Relaxed structures: Cd5Zn3Se8

One point defect at a time was put into Cd5Zn3Se8: Se vacancy (site 1 of 8); Se vacancy (site 3 of 8); Zn interstitial. The perfect cell has 48 atoms. Its lattice was held, and the atoms relaxed.

A neutral Se vacancy (site 1 of 8) in Cd5Zn3Se8 (P3m1), 48-atom cell, relaxed in HSE06:
{"group": "P31m", "cell": {"a": 7.305, "c": 27.805}, "sites": [["Cd", "1a", 0, 0, 0.1263], ["Cd", "1a", 0, 0, 0.3758], ["Cd", "1a", 0, 0, 0.619], ["Cd", "2b", "1/3", "2/3", 0.1271], ["Cd", "2b", "1/3", "2/3", 0.3747], ["Cd", "2b", "1/3", "2/3", 0.6257], ["Cd", "3c", 0, 0.665, 0.9947], ["Cd", "3c", 0, 0.7414, 0.7554], ["Se", "1a", 0, 0, 0.0299], ["Se", "1a", 0, 0, 0.2789], ["Se", "1a", 0, 0, 0.524], ["Se", "2b", "1/3", "2/3", 0.0308], ["Se", "2b", "1/3", "2/3", 0.2782], ["Se", "2b", "1/3", "2/3", 0.5281], ["Se", "2b", "1/3", "2/3", 0.7799], ["Se", "3c", 0, 0.6653, 0.4105], ["Se", "3c", 0, 0.6662, 0.898], ["Se", "3c", 0, 0.6673, 0.1621], ["Se", "3c", 0, 0.674, 0.6593], ["Zn", "1a", 0, 0, 0.8856], ["Zn", "2b", "1/3", "2/3", 0.8663], ["Zn", "3c", 0, 0.6634, 0.5003], ["Zn", "3c", 0, 0.6674, 0.2519]]}

A neutral Se vacancy (site 1 of 8) in Cd5Zn3Se8 (P3m1), 48-atom cell, relaxed in PBEsol:
{"group": "P31m", "cell": {"a": 7.217, "c": 27.559}, "sites": [["Cd", "1a", 0, 0, 0.3811], ["Cd", "1a", 0, 0, 0.6241], ["Cd", "1a", 0, 0, 0.874], ["Cd", "2b", "1/3", "2/3", 0.3732], ["Cd", "2b", "1/3", "2/3", 0.6254], ["Cd", "2b", "1/3", "2/3", 0.8739], ["Cd", "3c", 0, 0.253, 0.2429], ["Cd", "3c", 0, 0.3336, 0.0068], ["Se", "1a", 0, 0, 0.4758], ["Se", "1a", 0, 0, 0.721], ["Se", "1a", 0, 0, 0.9702], ["Se", "2b", "1/3", "2/3", 0.2208], ["Se", "2b", "1/3", "2/3", 0.4708], ["Se", "2b", "1/3", "2/3", 0.7218], ["Se", "2b", "1/3", "2/3", 0.9701], ["Se", "3c", 0, 0.3244, 0.3391], ["Se", "3c", 0, 0.3332, 0.8377], ["Se", "3c", 0, 0.3341, 0.1035], ["Se", "3c", 0, 0.335, 0.5885], ["Zn", "1a", 0, 0, 0.1189], ["Zn", "2b", "1/3", "2/3", 0.1342], ["Zn", "3c", 0, 0.3326, 0.748], ["Zn", "3c", 0, 0.3374, 0.4989]]}

A neutral Se vacancy (site 1 of 8) in Cd5Zn3Se8 (P3m1), 48-atom cell, relaxed in r2SCAN:
{"group": "P31m", "cell": {"a": 7.27, "c": 27.784}, "sites": [["Cd", "1a", 0, 0, 0.3813], ["Cd", "1a", 0, 0, 0.6242], ["Cd", "1a", 0, 0, 0.8739], ["Cd", "2b", "1/3", "2/3", 0.3742], ["Cd", "2b", "1/3", "2/3", 0.6255], ["Cd", "2b", "1/3", "2/3", 0.8731], ["Cd", "3c", 0, 0.2531, 0.2439], ["Cd", "3c", 0, 0.335, 0.0062], ["Se", "1a", 0, 0, 0.4761], ["Se", "1a", 0, 0, 0.7211], ["Se", "1a", 0, 0, 0.9701], ["Se", "2b", "1/3", "2/3", 0.2203], ["Se", "2b", "1/3", "2/3", 0.4718], ["Se", "2b", "1/3", "2/3", 0.7219], ["Se", "2b", "1/3", "2/3", 0.9693], ["Se", "3c", 0, 0.3255, 0.34], ["Se", "3c", 0, 0.3326, 0.8373], ["Se", "3c", 0, 0.3338, 0.1028], ["Se", "3c", 0, 0.3349, 0.5888], ["Zn", "1a", 0, 0, 0.1147], ["Zn", "2b", "1/3", "2/3", 0.1344], ["Zn", "3c", 0, 0.3325, 0.748], ["Zn", "3c", 0, 0.3369, 0.4995]]}

A neutral Se vacancy (site 3 of 8) in Cd5Zn3Se8 (P3m1), 48-atom cell, relaxed in HSE06:
47
Lattice="0 7.305 0 6.3263 3.6525 0 0 0 -27.8053" pbc="T T T"
Cd 4.211 4.821 -27.682
Cd 2.096 8.486 -27.696
Cd 6.325 8.486 -27.696
Se 4.212 4.738 -25.023
Se 0.002 4.754 -25.042
Se 2.097 8.407 -25.042
Zn 4.212 7.187 -24.31
Zn 2.092 3.52 -24.248
Zn 0.007 7.173 -24.248
Se 4.214 7.143 -21.857
Se 2.07 3.465 -21.771
Se 0.031 7.117 -21.771
Cd 4.214 4.706 -20.88
Cd 2.153 8.328 -20.738
Cd 6.274 8.328 -20.739
Se 4.214 4.726 -18.245
Se 2.298 8.213 -18.078
Se 6.128 8.212 -18.078
Cd 2.072 3.444 -17.452
Cd 0.028 7.096 -17.452
Cd 4.213 6.873 -16.528
Se 2.114 3.754 -14.712
Se 6.315 3.753 -14.712
Zn 4.215 5.378 -14.323
Zn 1.543 1.645 -13.723
Zn 0.56 5.296 -13.722
Se 4.215 5.076 -11.682
Se 2.097 1.406 -11.391
Se 0.006 5.058 -11.39
Cd 2.191 3.888 -10.457
Cd 6.238 3.889 -10.456
Cd 4.214 7.378 -10.476
Se 2.118 3.783 -7.802
Se 6.306 3.783 -7.801
Se 4.212 7.42 -7.819
Zn 2.103 1.335 -7.052
Zn 6.321 8.64 -7.053
Zn 4.212 4.991 -7.014
Se 2.106 1.281 -4.581
Se 4.211 4.942 -4.553
Se 6.317 8.586 -4.581
Cd 2.097 3.713 -3.565
Cd 6.325 3.712 -3.565
Cd 4.211 7.375 -3.546
Se 2.104 3.618 -0.917
Se 4.211 7.267 -0.899
Se 6.318 10.923 -0.917

A neutral Se vacancy (site 3 of 8) in Cd5Zn3Se8 (P3m1), 48-atom cell, relaxed in PBEsol:
47
Lattice="0 7.2168 0 6.2499 3.6084 0 0 0 -27.5592" pbc="T T T"
Cd 0.004 4.774 -27.438
Cd 4.163 4.759 -27.42
Cd 2.072 8.383 -27.438
Se 0.005 4.698 -24.808
Se 4.163 4.678 -24.785
Se 2.07 8.307 -24.808
Zn 4.163 7.103 -24.102
Zn 2.067 3.478 -24.023
Zn 0.008 7.087 -24.023
Se 4.162 7.06 -21.675
Se 2.039 3.422 -21.571
Se 0.036 7.03 -21.571
Cd 4.162 4.652 -20.687
Cd 2.135 8.226 -20.529
Cd 6.19 8.226 -20.529
Se 4.161 4.719 -18.076
Se 2.302 8.105 -17.897
Se 6.021 8.105 -17.897
Cd 2.047 3.412 -17.317
Cd 0.026 7.021 -17.317
Cd 4.162 6.795 -16.3
Se 2.108 3.717 -14.605
Se 6.214 3.717 -14.604
Zn 4.161 5.277 -14.171
Zn 1.525 1.622 -13.622
Zn 0.546 5.23 -13.623
Se 4.161 5.002 -11.603
Se 2.077 1.385 -11.312
Se 6.244 8.602 -11.312
Cd 2.154 3.84 -10.371
Cd 6.167 3.84 -10.371
Cd 4.161 7.274 -10.382
Se 4.161 7.331 -7.752
Se 2.093 3.738 -7.739
Se 6.23 3.738 -7.739
Zn 2.076 1.321 -7.005
Zn 4.161 4.933 -6.963
Zn 6.246 8.538 -7.005
Se 2.083 1.265 -4.559
Se 6.241 8.482 -4.559
Se 4.162 4.883 -4.528
Cd 0.001 0.059 -3.534
Cd 2.073 3.668 -3.534
Cd 4.162 7.287 -3.509
Se 2.082 3.573 -0.913
Se 4.163 7.176 -0.889
Se 6.244 10.789 -0.913

A neutral Se vacancy (site 3 of 8) in Cd5Zn3Se8 (P3m1), 48-atom cell, relaxed in r2SCAN:
47
Lattice="0 7.2704 0 6.2964 3.6352 0 0 0 -27.7845" pbc="T T T"
Cd 0.002 4.809 -27.662
Cd 2.086 8.445 -27.662
Cd 4.192 4.795 -27.644
Se 0.003 4.73 -25.012
Se 4.192 4.712 -24.989
Se 2.085 8.366 -25.012
Zn 4.192 7.153 -24.291
Zn 2.081 3.502 -24.219
Zn 0.008 7.137 -24.219
Se 4.192 7.115 -21.854
Se 2.055 3.448 -21.758
Se 0.034 7.083 -21.758
Cd 4.193 4.689 -20.86
Cd 2.146 8.288 -20.703
Cd 6.239 8.289 -20.703
Se 4.193 4.734 -18.23
Se 2.306 8.164 -18.051
Se 6.08 8.164 -18.051
Cd 2.066 3.43 -17.448
Cd 0.024 7.066 -17.448
Cd 4.193 6.839 -16.446
Se 2.11 3.739 -14.708
Se 6.278 3.738 -14.707
Zn 4.194 5.333 -14.292
Zn 1.527 1.641 -13.722
Zn 0.564 5.276 -13.722
Se 4.194 5.049 -11.693
Se 2.09 1.396 -11.407
Se 0 5.031 -11.407
Cd 2.178 3.868 -10.453
Cd 6.21 3.868 -10.453
Cd 4.194 7.336 -10.464
Se 2.108 3.765 -7.801
Se 6.277 3.765 -7.801
Se 4.193 7.385 -7.814
Zn 2.092 1.33 -7.056
Zn 6.293 8.6 -7.056
Zn 4.193 4.967 -7.016
Se 2.098 1.278 -4.601
Se 4.192 4.922 -4.572
Se 6.287 8.549 -4.601
Cd 0 0.064 -3.565
Cd 2.088 3.699 -3.565
Cd 4.192 7.345 -3.542
Se 2.096 3.599 -0.924
Se 4.192 7.23 -0.902
Se 6.289 10.869 -0.924

A neutral Zn interstitial in Cd5Zn3Se8 (P3m1), 48-atom cell, relaxed in HSE06:
{"group": "P31m", "cell": {"a": 7.305, "c": 27.805}, "sites": [["Cd", "3c", 0, 0.3335, 0.9979], ["Cd", "3c", 0, 0.3367, 0.7541], ["Cd", "3c", 0, 0.6656, 0.3716], ["Cd", "3c", 0, 0.6666, 0.1277], ["Cd", "3c", 0, 0.6697, 0.6229], ["Se", "3c", 0, 0.3316, 0.4065], ["Se", "3c", 0, 0.3333, 0.1624], ["Se", "3c", 0, 0.3337, 0.9029], ["Se", "3c", 0, 0.3409, 0.6591], ["Se", "3c", 0, 0.6556, 0.5229], ["Se", "3c", 0, 0.6664, 0.2766], ["Se", "3c", 0, 0.6668, 0.033], ["Se", "3c", 0, 0.6693, 0.7887], ["Zn", "1a", 0, 0, 0.57], ["Zn", "3c", 0, 0.3289, 0.4947], ["Zn", "3c", 0, 0.3333, 0.2508], ["Zn", "3c", 0, 0.6672, 0.8771]]}

A neutral Zn interstitial in Cd5Zn3Se8 (P3m1), 48-atom cell, relaxed in PBEsol:
{"group": "P31m", "cell": {"a": 7.217, "c": 27.559}, "sites": [["Cd", "3c", 0, 0.3302, 0.3781], ["Cd", "3c", 0, 0.3334, 0.8723], ["Cd", "3c", 0, 0.334, 0.6283], ["Cd", "3c", 0, 0.6633, 0.2465], ["Cd", "3c", 0, 0.6665, 0.0025], ["Se", "3c", 0, 0.3307, 0.2112], ["Se", "3c", 0, 0.3332, 0.9669], ["Se", "3c", 0, 0.3337, 0.7232], ["Se", "3c", 0, 0.3456, 0.4771], ["Se", "3c", 0, 0.6596, 0.3414], ["Se", "3c", 0, 0.6663, 0.0975], ["Se", "3c", 0, 0.6667, 0.837], ["Se", "3c", 0, 0.6682, 0.5926], ["Zn", "1a", 0, 0, 0.4303], ["Zn", "3c", 0, 0.3329, 0.1229], ["Zn", "3c", 0, 0.6668, 0.7487], ["Zn", "3c", 0, 0.6745, 0.5046]]}

A neutral Zn interstitial in Cd5Zn3Se8 (P3m1), 48-atom cell, relaxed in r2SCAN:
{"group": "P31m", "cell": {"a": 7.27, "c": 27.784}, "sites": [["Cd", "3c", 0, 0.3247, 0.3775], ["Cd", "3c", 0, 0.3334, 0.8723], ["Cd", "3c", 0, 0.3343, 0.6287], ["Cd", "3c", 0, 0.663, 0.246], ["Cd", "3c", 0, 0.6665, 0.0025], ["Se", "3c", 0, 0.3304, 0.2107], ["Se", "3c", 0, 0.3332, 0.9667], ["Se", "3c", 0, 0.3336, 0.7235], ["Se", "3c", 0, 0.3436, 0.4775], ["Se", "3c", 0, 0.6551, 0.3407], ["Se", "3c", 0, 0.6662, 0.0973], ["Se", "3c", 0, 0.6667, 0.8369], ["Se", "3c", 0, 0.6683, 0.5931], ["Zn", "1a", 0, 0, 0.4309], ["Zn", "3c", 0, 0.3327, 0.1228], ["Zn", "3c", 0, 0.6667, 0.7491], ["Zn", "3c", 0, 0.671, 0.5054]]}
